Relaxed structures: Mn2CoNi

In Mn2CoNi, every Ni atom was replaced by Pd or Pt. Each began in the structure of Mn2CoNi, and the atoms and the lattice relaxed within its symmetry.

Mn2CoPd (P4/mmm), spin-polarized, relaxed in PBEsol (VASP):
{"group": "P4/mmm", "cell": {"a": 4.133, "c": 3.019}, "sites": [["Co", "1a", 0, 0, 0], ["Mn", "2e", 0, 0.5, 0.5], ["Pd", "1c", 0.5, 0.5, 0]]}

Mn2CoPt (P4/mmm), spin-polarized, relaxed in PBEsol (VASP):
{"group": "P4/mmm", "cell": {"a": 4.11, "c": 3.068}, "sites": [["Co", "1a", 0, 0, 0], ["Mn", "2e", 0, 0.5, 0.5], ["Pt", "1c", 0.5, 0.5, 0]]}

Mn2CoPt (Cmmm), held on the lattice of Mn2CoNi, spin-polarized, relaxed in PBEsol (VASP):
{"group": "Cmmm", "cell": {"a": 4.845, "b": 6.999, "c": 2.423}, "sites": [["Co", "2a", 0, 0, 0], ["Mn", "4f", 0.25, 0.25, 0.5], ["Pt", "2b", 0, 0.5, 0]]}
